Crystal record: Cr6Ga2Al3 (P63mc)

The starting structure is that of Ta6Ga5 (P63/mmc), with Ta replaced by Cr, and the Ga on one of its sites replaced by Al.

VASP relaxed the atoms and the lattice in PBE, with PBE PAW potentials (Al, Cr_pv, Ga_d), a 520 eV cutoff, Gaussian smearing of 0.1 eV and 4×4×5 k-points along the computed cell's own vectors. The spins are collinear and spin–orbit coupling is left out, so no moment has an orbital part. An atom's moment is the part within a sphere round it, so the atoms' moments needn't add up to the cell's. In a test, such moments on V to Ni lay typically 0.2 to 0.4 μB from measured ordered moments. In a test, a search of spin orders like the one below ended with antiparallel spins for three in four known antiferromagnets, and with parallel ones for seven in eight ferromagnets.

Computing times, on virtual CPUs of a shared server
Method | k-points | Work | Runs | Total CPU time
PBE (VASP) | 4×4×5 | 1 cell of 22 atoms, relaxed | 9 | 50 h
A total includes any relaxation, mostly from another method's geometry, and further runs for band edges, spin states, other properties or references, whose cells and meshes can differ.

A machine-learned potential finds that the relaxed structure, once disturbed, distorts and gains about 14 meV per atom or more. The PBE formation energy is against the pure elements, each relaxed by the same method, and has no fitted corrections. In a test on known compounds, such values lay typically 0.05 eV per atom from measured enthalpies, and over 0.18 in one case of ten. It doesn't show whether the crystal is stable against other compounds.

The crystal is hexagonal (P63mc). Its 22-atom cell in JSON:
{"lattice_angstrom": [[8.4212, 0.0, 0.0], [-4.2106, 7.293, 0.0], [0.0, 0.0, 5.095]], "species": ["Al", "Al", "Al", "Al", "Al", "Al", "Cr", "Cr", "Cr", "Cr", "Cr", "Cr", "Cr", "Cr", "Cr", "Cr", "Cr", "Cr", "Ga", "Ga", "Ga", "Ga"], "fractional": [[0.2034, 0.4069, 0.7343], [0.5931, 0.7966, 0.7343], [0.2034, 0.7966, 0.7343], [0.7966, 0.5931, 0.2343], [0.4069, 0.2034, 0.2343], [0.7966, 0.2034, 0.2343], [0.4921, 0.9842, 0.0273], [0.0158, 0.5079, 0.0273], [0.4921, 0.5079, 0.0273], [0.5079, 0.0158, 0.5273], [0.9842, 0.4921, 0.5273], [0.5079, 0.4921, 0.5273], [0.8416, 0.6832, 0.7276], [0.3168, 0.1584, 0.7276], [0.8416, 0.1584, 0.7276], [0.1584, 0.3168, 0.2276], [0.6832, 0.8416, 0.2276], [0.1584, 0.8416, 0.2276], [0.0, 0.0, 0.9858], [0.0, 0.0, 0.4858], [0.6667, 0.3333, 0.7966], [0.3333, 0.6667, 0.2966]]}

Spin moments in μB, in the same order of atoms:
PBE: 0.02 0.02 0.02 −0.02 −0.02 −0.02 2.14 2.14 2.14 −2.14 −2.14 −2.14 2.30 2.30 2.29 −2.30 −2.30 −2.29 0.03 −0.03 −0.04 0.04

Net spin moment of the 22-atom cell: PBE gives 0.00 μB
Formation energy: PBE gives 0.015 eV/atom
Volume: PBE gives 14.22 Å³ per atom

In PBE the state given has antiparallel spins that cancel, and no gap or one of under 0.1 eV. Its spins started with sizes of 3 μB on Cr. The crystal was first relaxed from a start with parallel spins, and two other patterns of signs were then tried at that geometry. The lower lay 11 meV per atom of Cr below the first state, so it was relaxed in its turn and is the one given. The first had antiparallel spins that don't cancel, with a net moment of 6.36 μB for this cell. An order that wasn't tried may lie lower. The relaxation kept the symmetry of the atoms and their starting spins. Any distortions of under 0.02 Å were then averaged out. The crystal started in the space group P63/mmc and ended in P63mc. That change may belong to this one state at 0 K, and need not be seen in a sample.